Relaxed structures: Ni3Sn

A uniaxial stress strained Ni3Sn along [001]. Positive strain is tensile. The atoms and the rest of the lattice relaxed, so that the only stress is the imposed one.

Ni3Sn (Pm-3m), relaxed in MS-B86bl (VASP):
{"group": "Pm-3m", "cell": {"a": 3.687}, "sites": [["Ni", "3c", 0, 0.5, 0.5], ["Sn", "1a", 0, 0, 0]]}

Ni3Sn (Pm-3m), -2.4% uniaxial strain along [001], relaxed in r2SCAN (VASP):
{"group": "P4/mmm", "cell": {"a": 3.724, "c": 3.603}, "sites": [["Ni", "1c", 0.5, 0.5, 0], ["Ni", "2e", 0, 0.5, 0.5], ["Sn", "1a", 0, 0, 0]]}

Ni3Sn (Pm-3m), -2.4% uniaxial strain along [001], relaxed in PBEsol (VASP):
{"group": "P4/mmm", "cell": {"a": 3.71, "c": 3.589}, "sites": [["Ni", "1c", 0.5, 0.5, 0], ["Ni", "2e", 0, 0.5, 0.5], ["Sn", "1a", 0, 0, 0]]}

Ni3Sn (Pm-3m), -2.4% uniaxial strain along [001], relaxed in MS-B86bl (VASP):
{"group": "P4/mmm", "cell": {"a": 3.72, "c": 3.599}, "sites": [["Ni", "1c", 0.5, 0.5, 0], ["Ni", "2e", 0, 0.5, 0.5], ["Sn", "1a", 0, 0, 0]]}

Ni3Sn (Pm-3m), -1.2% uniaxial strain along [001], relaxed in r2SCAN (VASP):
{"group": "P4/mmm", "cell": {"a": 3.707, "c": 3.647}, "sites": [["Ni", "1c", 0.5, 0.5, 0], ["Ni", "2e", 0, 0.5, 0.5], ["Sn", "1a", 0, 0, 0]]}

Ni3Sn (Pm-3m), -1.2% uniaxial strain along [001], relaxed in PBEsol (VASP):
{"group": "P4/mmm", "cell": {"a": 3.693, "c": 3.633}, "sites": [["Ni", "1c", 0.5, 0.5, 0], ["Ni", "2e", 0, 0.5, 0.5], ["Sn", "1a", 0, 0, 0]]}

Ni3Sn (Pm-3m), -1.2% uniaxial strain along [001], relaxed in MS-B86bl (VASP):
{"group": "P4/mmm", "cell": {"a": 3.704, "c": 3.643}, "sites": [["Ni", "1c", 0.5, 0.5, 0], ["Ni", "2e", 0, 0.5, 0.5], ["Sn", "1a", 0, 0, 0]]}

Ni3Sn (Pm-3m), +1.2% uniaxial strain along [001], relaxed in r2SCAN (VASP):
{"group": "P4/mmm", "cell": {"a": 3.676, "c": 3.736}, "sites": [["Ni", "1c", 0.5, 0.5, 0], ["Ni", "2e", 0, 0.5, 0.5], ["Sn", "1a", 0, 0, 0]]}

Ni3Sn (Pm-3m), +1.2% uniaxial strain along [001], relaxed in PBEsol (VASP):
{"group": "P4/mmm", "cell": {"a": 3.663, "c": 3.722}, "sites": [["Ni", "1c", 0.5, 0.5, 0], ["Ni", "2e", 0, 0.5, 0.5], ["Sn", "1a", 0, 0, 0]]}

Ni3Sn (Pm-3m), +1.2% uniaxial strain along [001], relaxed in MS-B86bl (VASP):
{"group": "P4/mmm", "cell": {"a": 3.672, "c": 3.732}, "sites": [["Ni", "1c", 0.5, 0.5, 0], ["Ni", "2e", 0, 0.5, 0.5], ["Sn", "1a", 0, 0, 0]]}

Ni3Sn (Pm-3m), +2.4% uniaxial strain along [001], relaxed in r2SCAN (VASP):
{"group": "P4/mmm", "cell": {"a": 3.662, "c": 3.78}, "sites": [["Ni", "1c", 0.5, 0.5, 0], ["Ni", "2e", 0, 0.5, 0.5], ["Sn", "1a", 0, 0, 0]]}

Ni3Sn (Pm-3m), +2.4% uniaxial strain along [001], relaxed in PBEsol (VASP):
{"group": "P4/mmm", "cell": {"a": 3.649, "c": 3.766}, "sites": [["Ni", "1c", 0.5, 0.5, 0], ["Ni", "2e", 0, 0.5, 0.5], ["Sn", "1a", 0, 0, 0]]}

Ni3Sn (Pm-3m), +2.4% uniaxial strain along [001], relaxed in MS-B86bl (VASP):
{"group": "P4/mmm", "cell": {"a": 3.658, "c": 3.776}, "sites": [["Ni", "1c", 0.5, 0.5, 0], ["Ni", "2e", 0, 0.5, 0.5], ["Sn", "1a", 0, 0, 0]]}

Ni3Sn (Pm-3m), +2.4% uniaxial strain along [001], other dimensions held, relaxed in r2SCAN (VASP):
{"group": "P4/mmm", "cell": {"a": 3.692, "c": 3.78}, "sites": [["Ni", "1c", 0.5, 0.5, 0], ["Ni", "2e", 0, 0.5, 0.5], ["Sn", "1a", 0, 0, 0]]}

Ni3Sn (Pm-3m), +2.4% uniaxial strain along [001], other dimensions held, relaxed in PBEsol (VASP):
{"group": "P4/mmm", "cell": {"a": 3.678, "c": 3.766}, "sites": [["Ni", "1c", 0.5, 0.5, 0], ["Ni", "2e", 0, 0.5, 0.5], ["Sn", "1a", 0, 0, 0]]}

Ni3Sn (Pm-3m), +2.4% uniaxial strain along [001], other dimensions held, relaxed in MS-B86bl (VASP):
{"group": "P4/mmm", "cell": {"a": 3.687, "c": 3.776}, "sites": [["Ni", "1c", 0.5, 0.5, 0], ["Ni", "2e", 0, 0.5, 0.5], ["Sn", "1a", 0, 0, 0]]}
